Pt8Pd2ZnHg (I4/mmm)

Pt8Pd2ZnHg was modelled from Pt4NiZn (P4/mmm) by replacing 50% of the Zn by Hg in an ordered pattern, then replacing Ni by Pd.

Method
Structure relaxed by r2SCAN in our DFT code. Relaxed separately: the hybrid HSE06 (our DFT code), PBEsol (our DFT code) and the machine-learned potential MACE-MPA-0.

Computing times, on virtual CPUs of a shared AMD EPYC server
Method | k-points | One run
r2SCAN (our DFT code) | 8×8×8 | 2.6 min on 1 CPU
PBEsol (our DFT code) | 8×8×8 | 1.8 min on 1 CPU
r2SCAN (our DFT code, second run) | 8×8×8 | 63 s on 2 CPUs
HSE06 (our DFT code) | 8×8×8 | 1.8 min on 16 CPUs
MACE-MPA-0 | n/a | under 1 s on 1 CPU
PBEsol+DMFT (w2dynamics) | 10×10×10 | not given
One run is the wall time to compute the 12-atom cell from scratch, at fixed geometry with those k-points, plus any analysis of its bands, orbitals and charges, which differs between methods. DMFT's k-points and times are for primitive cells, which can have fewer atoms, and one run covers its bands and all the iterations of its loop.

HSE06 tends to make a metal's bands too wide and its moments too large, so a GGA is often nearer to measurement. The density of states is a broadened average over interpolated bands, and can be 20% or more from the value at the Fermi level itself.

Structure
The crystal is tetragonal (I4/mmm). Its primitive cell in fractional coordinates:
a, b, c = 3.96, 3.96, 12.119 Å; α, β, γ = 99.4°, 99.4°, 90°
Pd 0 0 0
Pd 0.5 0.5 0
Hg 0.25 0.75 0.5
Zn 0.75 0.25 0.5
Pt 0.1657 0.1657 0.3313
Pt 0.6657 0.6657 0.3313
Pt 0.3343 0.3343 0.6687
Pt 0.8343 0.8343 0.6687
Pt 0.0818 0.5818 0.1636
Pt 0.5813 0.0813 0.1627
Pt 0.4182 0.9182 0.8364
Pt 0.9187 0.4187 0.8373

Properties
Property | r2SCAN | HSE06 | PBEsol | MACE-MPA-0
Formation energy (eV/atom) | −0.087 | −0.131 | −0.082 | −0.071
Volume per atom (Å³) | 15.41 | 15.32 | 15.13 | 15.80
Bulk modulus (GPa) | n/a | n/a | 238 | 203
Density of states within 0.4 eV of E_F (states/eV per atom) | 1.09 | 0.82 | 1.15 | n/a
Shear modulus (GPa) | n/a | n/a | 59 | 55
Debye temperature from elasticity (K) | n/a | n/a | 242 | 234

It has no band gap in r2SCAN, and the states at the Fermi level are mainly Pt d and Pd d. It has none in HSE06 either. VdW-DF2 in the program VASP disagrees on the volume per atom, giving 17.60 Å³. Dynamical mean-field theory (PBEsol+DMFT in w2dynamics; U = 5.1 eV and J = 0.7 eV on Pd d) describes the paramagnet at 600 K. Such results depend on U and J. The paramagnet is a Fermi liquid. It has a mass enhancement of 1.0 and no large unscreened d moment.

Stability
At 0 K, r2SCAN finds no imaginary vibration at the zone centre.